Relaxed structures: Fe2SnGe

The amount of Ga in Fe2SnGe was varied, by putting it in place of one Sn atom (site 3 of 3) in cells of 36 and 24 atoms. In each cell the atoms and the lattice relaxed.

Ga substituting for Sn (site 3 of 3) in Fe2SnGe (P-6m2), 11.1% Ga, spin-polarized, relaxed in PBEsol (GPAW):
{"group": "P-62m", "cell": {"a": 8.624, "c": 8.643}, "sites": [["Fe", "6i", 0, 0.1656, 0.2624], ["Fe", "12l", 0.1637, 0.4962, 0.2575], ["Ga", "1b", 0, 0, 0.5], ["Ge", "3g", 0, 0.3249, 0.5], ["Ge", "6i", 0, 0.6665, 0.2603], ["Sn", "1a", 0, 0, 0], ["Sn", "2c", "1/3", "2/3", 0], ["Sn", "2d", "1/3", "2/3", 0.5], ["Sn", "3f", 0, 0.3312, 0]]}

Ga substituting for Sn (site 3 of 3) in Fe2SnGe (P-6m2), 16.7% Ga, spin-polarized, relaxed in PBEsol (GPAW):
{"group": "P-6m2", "cell": {"a": 4.974, "c": 17.226}, "sites": [["Fe", "6n", 0.0004, 0.5002, 0.1172], ["Fe", "6n", 0.0053, 0.5027, 0.3773], ["Ga", "1e", "2/3", "1/3", 0], ["Ge", "1c", "1/3", "2/3", 0], ["Ge", "1d", "1/3", "2/3", 0.5], ["Ge", "2g", 0, 0, 0.115], ["Ge", "2g", 0, 0, 0.3774], ["Sn", "1f", "2/3", "1/3", 0.5], ["Sn", "2h", "1/3", "2/3", 0.2467], ["Sn", "2i", "2/3", "1/3", 0.2477]]}
